Relaxed structures: Ag2CuSn

Films of Ag2CuSn with (100) faces were cut to different thicknesses. Each has the bulk's composition, and bare surfaces. Indices refer to the conventional cell of the ordered crystal (Pmn21). The in-plane lattice was held at the bulk's, and all atoms relaxed.

Ag2CuSn (Pmn21), relaxed in PBE (VASP):
{"group": "Pmn2_1", "cell": {"a": 4.724, "b": 5.094, "c": 5.941}, "sites": [["Ag", "2a", 0, 0.1558, 0.7487], ["Ag", "2a", 0, 0.6775, 0.4994], ["Cu", "2a", 0, 0.1713, 0.2521], ["Sn", "2a", 0, 0.6745, 0.9999]]}

The (100) surface of Ag2CuSn (Pmn21), 4.7 Å film, relaxed in PBE (VASP):
8
Lattice="5.0947 0 0 0 5.9414 0 0 0 15.3636" pbc="T T F"
Sn 3.491 2.933 6.439
Ag 0.886 4.477 6.436
Ag 3.438 0.035 6.473
Cu 0.919 1.466 6.702
Cu 4.176 4.437 8.662
Ag 4.209 1.506 8.927
Ag 1.657 3.006 8.891
Sn 1.604 5.904 8.924

The (100) surface of Ag2CuSn (Pmn21), 7.1 Å film, relaxed in PBE (VASP):
12
Lattice="5.0947 0 0 0 5.9414 0 0 0 17.7271" pbc="T T F"
Sn 3.395 2.921 6.316
Ag 0.815 4.405 6.462
Ag 3.461 5.94 6.536
Cu 0.879 1.531 6.65
Ag 4.281 1.621 8.864
Ag 1.75 3.012 8.864
Cu 4.207 4.397 8.864
Sn 1.603 5.935 8.864
Cu 0.879 1.531 11.077
Ag 3.461 5.94 11.191
Ag 0.815 4.405 11.265
Sn 3.395 2.921 11.411

The (100) surface of Ag2CuSn (Pmn21), 9.5 Å film, relaxed in PBE (VASP):
16
Lattice="5.0947 0 0 0 5.9414 0 0 0 20.0907" pbc="T T F"
Sn 3.469 2.93 6.416
Ag 0.889 4.403 6.434
Ag 3.552 0.006 6.5
Cu 0.898 1.531 6.654
Sn 1.667 5.941 8.761
Ag 4.317 1.571 8.926
Ag 1.723 2.991 8.914
Cu 4.213 4.392 8.858
Ag 3.372 0.02 11.177
Cu 0.882 1.421 11.232
Ag 0.778 4.542 11.164
Sn 3.428 2.97 11.33
Cu 4.196 4.502 13.437
Ag 1.543 2.977 13.591
Ag 4.205 1.432 13.657
Sn 1.626 5.901 13.675
